Relaxed structures: ScHf5

Films of ScHf5 with (10-10) faces were cut to different thicknesses. Each has the bulk's composition, and bare surfaces. Indices refer to the conventional cell of the ordered crystal (P-62m). On the hexagonal axes of the simpler crystal in which Sc and Hf aren't told apart, (10-10) is of the type {11-20}. The in-plane lattice was held at the bulk's, and all atoms relaxed.

ScHf5 (P-62m), relaxed in PBEsol (VASP):
{"group": "P-62m", "cell": {"a": 5.49, "c": 4.978}, "sites": [["Hf", "2d", "1/3", "2/3", 0.5], ["Hf", "3f", 0, 0.6603, 0], ["Sc", "1b", 0, 0, 0.5]]}

The (10-10) surface of ScHf5 (P-62m), 4.8 Å film, relaxed in PBEsol (VASP):
6
Lattice="5.4903 0 0 0 4.9784 0 0 0 16.2321" pbc="T T F"
Hf 0.159 2.489 6.65
Hf 3.519 0 6.658
Hf 0.884 0 8.116
Sc 2.74 2.489 8.116
Hf 3.519 0 9.574
Hf 0.159 2.489 9.582

The (10-10) surface of ScHf5 (P-62m), 9.5 Å film, relaxed in PBEsol (VASP):
12
Lattice="5.4903 0 0 0 4.9784 0 0 0 20.9973" pbc="T T F"
Hf 3.551 0 6.675
Hf 0.138 2.489 6.677
Sc 2.74 2.489 8.128
Hf 0.915 0 8.16
Hf 3.64 0 9.728
Hf 5.488 2.489 9.71
Hf 0.894 0 11.269
Hf 2.743 2.489 11.287
Hf 3.66 0 12.837
Sc 5.485 2.489 12.869
Hf 0.806 0 14.322
Hf 2.883 2.489 14.32

The (10-10) surface of ScHf5 (P-62m), 14.3 Å film, relaxed in PBEsol (VASP):
18
Lattice="5.4903 0 0 0 4.9784 0 0 0 25.7625" pbc="T T F"
Hf 3.56 0 6.687
Hf 0.139 2.489 6.681
Sc 2.739 2.489 8.14
Hf 0.928 0 8.17
Hf 3.649 0 9.73
Hf 5.487 2.489 9.701
Hf 0.916 0 11.248
Hf 2.742 2.489 11.283
Hf 3.6 0 12.881
Sc 0.001 2.489 12.881
Hf 0.916 0 14.514
Hf 2.742 2.489 14.48
Hf 3.649 0 16.033
Hf 5.487 2.489 16.061
Hf 0.928 0 17.593
Sc 2.739 2.489 17.623
Hf 3.56 0 19.076
Hf 0.139 2.489 19.081

The (10-10) surface of ScHf5 (P-62m), 19.1 Å film, relaxed in PBEsol (VASP):
24
Lattice="5.4903 0 0 0 4.9784 0 0 0 30.5278" pbc="T T F"
Hf 3.562 0 6.689
Hf 0.136 2.489 6.686
Sc 2.738 2.489 8.14
Hf 0.932 0 8.173
Hf 3.657 0 9.729
Hf 0 2.489 9.705
Hf 0.92 0 11.257
Hf 2.746 2.489 11.287
Hf 3.611 0 12.893
Sc 5.488 2.489 12.888
Hf 0.925 0 14.507
Hf 2.736 2.489 14.471
Hf 3.67 0 16.021
Hf 5.481 2.489 16.056
Hf 0.866 0 17.635
Sc 2.742 2.489 17.64
Hf 0.001 2.489 19.241
Hf 3.665 0 19.271
Hf 0.912 0 20.799
Hf 2.745 2.489 20.822
Hf 3.677 0 22.355
Sc 5.483 2.489 22.388
Hf 0.817 0 23.839
Hf 2.881 2.489 23.842
